Relaxed structures: TiTaNbC3

One point defect at a time was put into TiTaNbC3: Nb vacancy; N interstitial. The perfect cell has 24 atoms. Its lattice was held, and the atoms relaxed.

A neutral Nb vacancy in TiTaNbC3 (P3m1), 24-atom cell, relaxed in PBEsol (VASP):
{"group": "P3m1", "cell": {"a": 6.231, "c": 7.601}, "sites": [["C", "1a", 0, 0, 0.4961], ["C", "1b", "1/3", "2/3", 0.834], ["C", "1c", "2/3", "1/3", 0.1705], ["C", "3d", 0.0006, 0.5003, 0.4967], ["C", "3d", 0.1701, 0.3402, 0.1739], ["C", "3d", 0.338, 0.169, 0.8289], ["Nb", "3d", 0.0018, 0.5009, 0.0054], ["Ta", "1c", "2/3", "1/3", 0.6548], ["Ta", "3d", 0.1643, 0.3286, 0.6694], ["Ti", "1b", "1/3", "2/3", 0.3384], ["Ti", "3d", 0.3276, 0.1638, 0.3264]]}

A neutral N interstitial in TiTaNbC3 (P3m1), 24-atom cell, relaxed in PBEsol (VASP):
25
Lattice="6.2308 0 0 -3.1154 5.396 0 0 0 7.6008" pbc="T T T"
Nb 1.574 2.636 0.023
C 0.008 1.731 1.175
C -1.543 4.433 1.238
C 3.15 1.743 1.288
C 1.589 4.447 1.288
Ti 1.674 0.726 2.435
Ti -0.03 3.677 2.435
Ti 4.68 0.832 2.469
Ti 3.215 3.583 2.48
N 0.672 2.114 3.261
C 0.055 5.356 3.741
C 1.729 2.725 3.794
C 4.631 2.677 3.764
C 3.138 5.263 3.764
Ta 3.204 1.744 5.05
Ta -1.527 4.443 4.997
Ta 1.617 4.493 5.05
Ta 0.016 1.736 5.12
C 4.705 0.846 6.317
C 1.594 0.851 6.3
C 0.038 3.545 6.3
C 3.145 3.543 6.305
Nb 4.689 2.633 7.592
Nb 0.02 5.335 7.556
Nb 3.13 5.334 7.592
